Relaxed structures: In4Ga4P5As3

A uniaxial stress strained In4Ga4P5As3 along [010]. Positive strain is tensile. Indices refer to the conventional cell of the ordered crystal (Cm). On the tetragonal axes of the simpler crystal in which P and As aren't told apart, [010] is of the type <100>. The atoms and the rest of the lattice relaxed, so that the only stress is the imposed one.

In4Ga4P5As3 (Cm), relaxed in PBE+D3(BJ) (SIESTA):
{"group": "Cm", "cell": {"a": 14.207, "b": 8.16, "c": 7.1, "beta": 109.99}, "sites": [["As", "2a", 0.1826, 0, 0.1355], ["As", "4b", 0.1921, 0.2518, 0.615], ["Ga", "2a", 0.0002, 0.5, 0.0005], ["Ga", "2a", 0.2516, 0.5, 0.4924], ["Ga", "2a", 0.2548, 0, 0.5067], ["Ga", "2a", 0.4959, 0.5, 0.9968], ["In", "4b", 0.2525, 0.2551, 0.0049], ["In", "4b", 0.4963, 0.2507, 0.4973], ["P", "2a", 0.1819, 0.5, 0.1342], ["P", "2a", 0.4312, 0.5, 0.6331], ["P", "2a", 0.4343, 0, 0.6375], ["P", "4b", 0.4429, 0.2499, 0.1144]]}

In4Ga4P5As3 (Cm), -0.8% uniaxial strain along [010], relaxed in PBE (VASP):
{"group": "Cm", "cell": {"a": 14.332, "b": 8.147, "c": 7.162, "beta": 110.16}, "sites": [["As", "2a", 0.1824, 0, 0.136], ["As", "4b", 0.1921, 0.2518, 0.6152], ["Ga", "2a", 0.0004, 0.5, 0.0005], ["Ga", "2a", 0.2518, 0.5, 0.4917], ["Ga", "2a", 0.255, 0, 0.5066], ["Ga", "2a", 0.4957, 0.5, 0.9966], ["In", "4b", 0.2525, 0.2549, 0.0044], ["In", "4b", 0.4966, 0.2507, 0.4972], ["P", "2a", 0.182, 0.5, 0.1344], ["P", "2a", 0.431, 0.5, 0.6331], ["P", "2a", 0.4341, 0, 0.6378], ["P", "4b", 0.4426, 0.2499, 0.1149]]}

In4Ga4P5As3 (Cm), -0.8% uniaxial strain along [010], relaxed in PBE+D3(BJ) (SIESTA):
{"group": "Cm", "cell": {"a": 14.245, "b": 8.095, "c": 7.119, "beta": 110.2}, "sites": [["As", "2a", 0.1824, 0, 0.1359], ["As", "4b", 0.1919, 0.2518, 0.6153], ["Ga", "2a", 0.0003, 0.5, 0.0003], ["Ga", "2a", 0.2517, 0.5, 0.492], ["Ga", "2a", 0.2549, 0, 0.5065], ["Ga", "2a", 0.496, 0.5, 0.9965], ["In", "4b", 0.2527, 0.255, 0.0045], ["In", "4b", 0.4965, 0.2507, 0.497], ["P", "2a", 0.1818, 0.5, 0.1344], ["P", "2a", 0.431, 0.5, 0.6333], ["P", "2a", 0.4342, 0, 0.6379], ["P", "4b", 0.4428, 0.2498, 0.1148]]}

In4Ga4P5As3 (Cm), +0.8% uniaxial strain along [010], relaxed in PBE (VASP):
{"group": "Cm", "cell": {"a": 14.26, "b": 8.278, "c": 7.126, "beta": 109.78}, "sites": [["As", "2a", 0.3172, 0.5, 0.8647], ["As", "4b", 0.3076, 0.2483, 0.3855], ["Ga", "2a", 0.0044, 0, 0.0029], ["Ga", "2a", 0.2453, 0.5, 0.4931], ["Ga", "2a", 0.2484, 0, 0.5075], ["Ga", "2a", 0.4999, 0, 0.9993], ["In", "4b", 0.0037, 0.2493, 0.5021], ["In", "4b", 0.2478, 0.2449, 0.995], ["P", "2a", 0.0657, 0.5, 0.3629], ["P", "2a", 0.0687, 0, 0.3674], ["P", "2a", 0.3178, 0, 0.866], ["P", "4b", 0.0572, 0.25, 0.8856]]}

In4Ga4P5As3 (Cm), +0.8% uniaxial strain along [010], relaxed in PBE+D3(BJ) (SIESTA):
{"group": "Cm", "cell": {"a": 14.168, "b": 8.226, "c": 7.081, "beta": 109.78}, "sites": [["As", "2a", 0.3172, 0.5, 0.8648], ["As", "4b", 0.3077, 0.2483, 0.3853], ["Ga", "2a", 0.0042, 0, 0.0029], ["Ga", "2a", 0.2454, 0.5, 0.493], ["Ga", "2a", 0.2485, 0, 0.5072], ["Ga", "2a", 0.4999, 0, 0.9993], ["In", "4b", 0.0039, 0.2493, 0.5023], ["In", "4b", 0.2477, 0.2449, 0.9948], ["P", "2a", 0.0656, 0.5, 0.3629], ["P", "2a", 0.0686, 0, 0.3672], ["P", "2a", 0.318, 0, 0.866], ["P", "4b", 0.057, 0.2501, 0.8858]]}

In4Ga4P5As3 (Cm), +1.6% uniaxial strain along [010], relaxed in PBE (VASP):
{"group": "Cm", "cell": {"a": 14.224, "b": 8.344, "c": 7.108, "beta": 109.59}, "sites": [["As", "2a", 0.3171, 0.5, 0.8651], ["As", "4b", 0.3074, 0.2483, 0.3858], ["Ga", "2a", 0, 0.5, 0.9991], ["Ga", "2a", 0.0044, 0, 0.0027], ["Ga", "2a", 0.2455, 0.5, 0.4929], ["Ga", "2a", 0.2485, 0, 0.5071], ["In", "4b", 0.0039, 0.2493, 0.5018], ["In", "4b", 0.248, 0.2449, 0.9946], ["P", "2a", 0.0656, 0.5, 0.3632], ["P", "2a", 0.0685, 0, 0.3676], ["P", "2a", 0.3177, 0, 0.8662], ["P", "4b", 0.0571, 0.25, 0.8858]]}

In4Ga4P5As3 (Cm), +1.6% uniaxial strain along [010], relaxed in PBE+D3(BJ) (SIESTA):
{"group": "Cm", "cell": {"a": 14.129, "b": 8.291, "c": 7.061, "beta": 109.56}, "sites": [["As", "2a", 0.317, 0.5, 0.8652], ["As", "4b", 0.3076, 0.2483, 0.3857], ["Ga", "2a", 0.0001, 0.5, 0.9992], ["Ga", "2a", 0.0043, 0, 0.0027], ["Ga", "2a", 0.2456, 0.5, 0.4928], ["Ga", "2a", 0.2487, 0, 0.5067], ["In", "4b", 0.004, 0.2493, 0.502], ["In", "4b", 0.2479, 0.2448, 0.9944], ["P", "2a", 0.0655, 0.5, 0.3633], ["P", "2a", 0.0684, 0, 0.3675], ["P", "2a", 0.3178, 0, 0.8662], ["P", "4b", 0.0568, 0.25, 0.8861]]}

In4Ga4P5As3 (Cm), +1.6% uniaxial strain along [010], other dimensions held, relaxed in PBE (VASP):
{"group": "Cm", "cell": {"a": 14.296, "b": 8.344, "c": 7.145, "beta": 109.98}, "sites": [["As", "2a", 0.317, 0.5, 0.8652], ["As", "4b", 0.3075, 0.2483, 0.3858], ["Ga", "2a", 0.0044, 0, 0.0026], ["Ga", "2a", 0.2455, 0.5, 0.493], ["Ga", "2a", 0.2485, 0, 0.5072], ["Ga", "2a", 0.5, 0, 0.9991], ["In", "4b", 0.0038, 0.2493, 0.5017], ["In", "4b", 0.248, 0.2449, 0.9948], ["P", "2a", 0.0656, 0.5, 0.3632], ["P", "2a", 0.0685, 0, 0.3676], ["P", "2a", 0.3176, 0, 0.8663], ["P", "4b", 0.0571, 0.25, 0.8856]]}

In4Ga4P5As3 (Cm), +1.6% uniaxial strain along [010], other dimensions held, relaxed in PBE+D3(BJ) (SIESTA):
{"group": "Cm", "cell": {"a": 14.207, "b": 8.291, "c": 7.1, "beta": 109.99}, "sites": [["As", "2a", 0.317, 0.5, 0.8653], ["As", "4b", 0.3076, 0.2483, 0.3857], ["Ga", "2a", 0.0001, 0.5, 0.9992], ["Ga", "2a", 0.0042, 0, 0.0026], ["Ga", "2a", 0.2456, 0.5, 0.493], ["Ga", "2a", 0.2487, 0, 0.5069], ["In", "4b", 0.004, 0.2493, 0.5018], ["In", "4b", 0.2479, 0.2448, 0.9945], ["P", "2a", 0.0655, 0.5, 0.3633], ["P", "2a", 0.0684, 0, 0.3675], ["P", "2a", 0.3178, 0, 0.8664], ["P", "4b", 0.0569, 0.25, 0.8859]]}
